Computed properties of Nb2CPb (P63/mmc)

Nb2CPb was built from Nb2CSn (P63/mmc) by replacing Sn by Pb.

We optimised the atoms and lattice with plane-wave r2SCAN in our DFT code, keeping the symmetry. For comparison we relaxed it with PBEsol (our DFT code) and the machine-learned potential PET-OMat-S.

Computing times, on virtual CPUs of a shared Intel Xeon (Granite Rapids) server
Method | k-points | One run
r2SCAN (our DFT code) | 13×13×3 | 70 s on 1 CPU
r2SCAN (VASP) | 13×13×3 | not given
PBEsol (our DFT code) | 13×13×3 | 37 s on 1 CPU
LAK (VASP) | 13×13×3 | not given
PET-OMat-S | n/a | under 1 s on 1 CPU
One run is the wall time to compute the 8-atom cell from scratch, at fixed geometry with those k-points, plus any analysis of its bands, orbitals and charges, which differs between methods.

The formation energy's elemental references include diamond-cubic C. The density of states is a broadened average over interpolated bands, and can be 20% or more from the value at the Fermi level itself.

The crystal is hexagonal (P63/mmc). Its primitive cell in POSCAR format:
Nb2CPb
1.0
3.3071 0 0
-1.6535 2.864 0
0 0 13.9792
C Nb Pb
2 4 2
Direct
0 0 0
0 0 0.5
0.3333 0.6667 0.079
0.3333 0.6667 0.421
0.6667 0.3333 0.579
0.6667 0.3333 0.921
0.3333 0.6667 0.75
0.6667 0.3333 0.25

At 0 K, r2SCAN finds no imaginary vibration at the zone centre.

Property | r2SCAN | PBEsol | PET-OMat-S
Formation energy (eV/atom) | −0.389 | −0.370 | −0.305
Volume per atom (Å³) | 16.55 | 16.15 | 16.70
Bulk modulus (GPa) | n/a | 162 | 131
Density of states at E_F (states/eV per atom) | 0.43 | 0.43 | n/a
Shear modulus (GPa) | n/a | 80 | 71
Debye temperature from elasticity (K) | n/a | 364 | 345
Highest phonon at Γ (cm⁻¹) | 618 | 645 | 597

It has no band gap in r2SCAN, and the states at the Fermi level are mainly Nb d.